Trigonal Co8Ge5Si3 from first principles

The starting structure is that of CoGe (P2_13), with 3/8 of the Ge replaced by Si in one ordered arrangement.

Structure relaxed by PBE in the program GPAW. Relaxed separately: the machine-learned potential SevenNet-0.

Computing times, on virtual CPUs of a shared server
Method | k-points | One run
PBE (GPAW) | 6×6×6 | 3.6 min on 8 CPUs
SCAN (VASP) | 6×6×6 | not given
SevenNet-0 | n/a | under 1 s on 1 CPU
One run is the wall time to compute the 16-atom cell from scratch, at fixed geometry with those k-points, plus any analysis of its bands, orbitals and charges, which differs between methods.

The density of states is a broadened average over interpolated bands, and can be 20% or more from the value at the Fermi level itself. The properties listed below are for a state with no moment on Co. The k-mesh alone can make changes of about 3% in the density of states, so its trend here is hardly resolved.

The crystal is trigonal (R3). Its primitive cell in fractional coordinates:
a, b, c = 6.47, 6.47, 6.47 Å; α, β, γ = 59.71°, 59.71°, 59.71°
Si 0.5838 0.0746 0.7617
Si 0.7617 0.5838 0.0746
Si 0.0746 0.7617 0.5838
Co 0.2059 0.4327 0.9266
Co 0.9312 0.4367 0.7113
Co 0.9243 0.9243 0.9243
Co 0.9266 0.2059 0.4327
Co 0.7113 0.9312 0.4367
Co 0.4327 0.9266 0.2059
Co 0.4325 0.4325 0.4325
Co 0.4367 0.7113 0.9312
Ge 0.2601 0.0791 0.5811
Ge 0.5795 0.5795 0.5795
Ge 0.5811 0.2601 0.0791
Ge 0.0791 0.5811 0.2601
Ge 0.0791 0.0791 0.0791

At 0 K, SevenNet-0 finds no imaginary vibration at the zone centre.

Property | Method and value
Formation energy (eV/atom) | PBE gives −0.326, SevenNet-0 gives −0.374
Volume per atom (Å³) | PBE gives 11.89, SevenNet-0 gives 11.85
Bulk modulus (GPa) | SevenNet-0 gives 166
Density of states within 0.4 eV of E_F (states/eV per atom) | PBE gives 0.47

It has no band gap in PBE, and the states at the Fermi level are mainly Co d.